Crystal record: Pt2B (P4/mmm)

Pt2B was derived from Ni2B (I4/mcm) by replacing Ni by Pt.

How was it computed?
Structure relaxed by r2SCAN in our DFT code. Also run on that structure: RPA@r2SCAN (VASP). Relaxed separately: the hybrid HSE06 (our DFT code) and PBEsol (our DFT code).

Computing times, on virtual CPUs of a shared AMD EPYC server
Method | k-points | One run
r2SCAN (our DFT code) | 11×11×11 | 64 s on 1 CPU
r2SCAN (VASP) | 11×11×11 | not given
PBEsol (our DFT code) | 11×11×11 | 36 s on 1 CPU
r2SCAN-L (VASP) | 11×11×11 | not given
r2SCAN (our DFT code, second run) | 11×11×11 | 26 s on 1 CPU
HSE06 (our DFT code) | 10×10×10 | 41 s on 8 CPUs
HSE12s (our DFT code) | 10×10×10 | 47 s on 8 CPUs
RPA@r2SCAN (VASP) | n/a | not given
One run is the wall time to compute the 6-atom cell from scratch, at fixed geometry with those k-points, plus any analysis of its bands, orbitals and charges, which differs between methods. The RPA's time for a cell covers about twenty starts of its program, on the primitive cell and several k-meshes, which count as one run.

A machine-learned potential finds that this structure, once disturbed, distorts and gains at least 91 meV per atom. The RPA's numerical error is about 5 meV per atom in a crystal with a clear gap and 15 in one without, or at times three times that, so it doesn't resolve smaller differences. HSE06 tends to make a metal's bands too wide and its moments too large, so a GGA is often nearer to measurement. The density of states is a broadened average over interpolated bands, and can be 20% or more from the value at the Fermi level itself.

What does the calculation predict?
Property | Method and value
Formation energy (eV/atom) | r2SCAN gives −0.109, HSE06 gives −0.193, PBEsol gives −0.106, RPA@r2SCAN gives −0.052
Volume per atom (Å³) | r2SCAN gives 12.95, HSE06 gives 12.82, PBEsol gives 12.78
Bulk modulus (GPa) | PBEsol gives 281
Density of states within 0.4 eV of E_F (states/eV per atom) | r2SCAN gives 0.27, HSE06 gives 0.22, PBEsol gives 0.28
Shear modulus (GPa) | PBEsol gives 87

It has no band gap in r2SCAN, and the states at the Fermi level are mainly Pt d. It has none in HSE06 or HSE12s either. The machine-learned potential MACE-MPA-0 disagrees on the shear modulus, giving 63 GPa.

What is known of its stability?
At 0 K, PBEsol finds it unstable, with imaginary vibration at the zone centre (down to 96i cm⁻¹).

Where are the atoms?
{"space_group": "P4/mmm (No. 123)", "abc_angstrom": [3.799, 3.799, 2.692], "angles": [90, 90, 90], "sites": [["B", "1b", 0, 0, 0.5], ["Pt", "2f", 0, 0.5, 0]]}